Trigonal Cu3Ga2 from first principles

Cu3Ga2 was modelled from Au3Ga2 (P-3m1) by replacing Au by Cu.

VASP relaxed the cell in r2SCAN, with PBE PAW potentials (Cu, Ga_d), a 500 eV cutoff, Gaussian smearing of 0.1 eV. That geometry also served for RPA@r2SCAN (VASP). A copy was also relaxed with the machine-learned potential PET-MAD-S 1.6.

Computing times, on virtual CPUs of a shared Intel Xeon server
Method | k-points | One run
r2SCAN (VASP) | 10×10×7 | 3.4 min on 2 CPUs
RPA@r2SCAN (VASP) | n/a | 64 min on 16 CPUs
PET-MAD-S 1.6 | n/a | under 1 s on 1 CPU
One run is the wall time to compute the 5-atom cell from scratch, at fixed geometry with those k-points, plus any analysis of its bands, orbitals and charges, which differs between methods. The RPA's time for a cell covers about twenty starts of its program, on the primitive cell and several k-meshes, which count as one run.

The RPA's numerical error is about 5 meV per atom in a crystal with a clear gap and 15 in one without, or at times three times that, so it doesn't resolve smaller differences. The density of states is a broadened average over interpolated bands, and can be 20% or more from the value at the Fermi level itself.

data_Cu3Ga2
_symmetry_space_group_name_H-M 'P-3m1'
_symmetry_Int_Tables_number 164
_cell_length_a 4.052
_cell_length_b 4.052
_cell_length_c 4.918
_cell_angle_alpha 90
_cell_angle_beta 90
_cell_angle_gamma 120
loop_
_atom_site_label
_atom_site_fract_x
_atom_site_fract_y
_atom_site_fract_z
Ga1 0.6667 0.3333 0.3509
Cu1 0 0 0
Cu2 0.3333 0.6667 0.1491

At 0 K, PET-MAD-S 1.6 finds no imaginary vibration in a supercell of 40 atoms.

Property | Method and value
Formation energy (eV/atom) | r2SCAN gives −0.077, RPA@r2SCAN gives −0.073, PET-MAD-S 1.6 gives −0.058
Volume per atom (Å³) | r2SCAN gives 13.98, PET-MAD-S 1.6 gives 13.99
Bulk modulus (GPa) | PET-MAD-S 1.6 gives 111
Density of states at E_F (states/eV per atom) | r2SCAN gives 0.24

It has no band gap in r2SCAN, and the states at the Fermi level are mainly Cu d, Ga p and Cu p.